Crystal record: FeNi2LiAl2 (Pm)

This crystal was modelled from FeNi2ZnAl2 (Pm; itself made from NiAl by substitution) by replacing Zn by Li.

The geometry is from PBE (VASP, 520 eV cutoff) under symmetry constraints. Values from the machine-learned potential MACE-MPA-0 follow a separate relaxation.

Computing times, on virtual CPUs of a shared server
Method | k-points | One run
PBE (VASP) | 6×11×4 | 2.8 min on 12 CPUs
MACE-MPA-0 | n/a | under 1 s on 1 CPU
One run is the wall time to compute the 12-atom cell from scratch, at fixed geometry with those k-points, plus any analysis of its bands, orbitals and charges, which differs between methods.

The density of states is a broadened average over interpolated bands, and can be 20% or more from the value at the Fermi level itself. The spins were started parallel, and another order may lie lower.

The crystal is monoclinic (Pm). Its primitive cell in extended XYZ format, in Å:
12
Lattice="-2.3217 0 -6.3829 0 2.7556 0 8.3727 0 0.4323" pbc="T T T"
Al -0.209 1.378 -6.231
Al 4.316 1.378 -1.819
Al 3.993 1.378 -5.994
Al 0.053 1.378 -2.149
Fe 2.203 0 -2.016
Fe 3.763 0 -3.875
Ni 0.035 0 -0.083
Ni 4.222 0 0.195
Ni 6.364 0 -1.695
Ni -0.329 0 -4.188
Li 6.008 1.378 -3.888
Li 1.701 1.378 -4.177

Property | PBE | MACE-MPA-0
Formation energy (eV/atom) | −0.344 | −0.328
Spin moment per atom (μB) | 0.31 | n/a
Volume per atom (Å³) | 12.04 | 11.95
Bulk modulus (GPa) | n/a | 108
Density of states within 0.4 eV of E_F (states/eV per atom) | 0.56 | n/a

It has no band gap in PBE, and the states at the Fermi level are mainly Fe d and Ni d.

At 0 K, MACE-MPA-0 finds no imaginary vibration in a supercell of 24 atoms.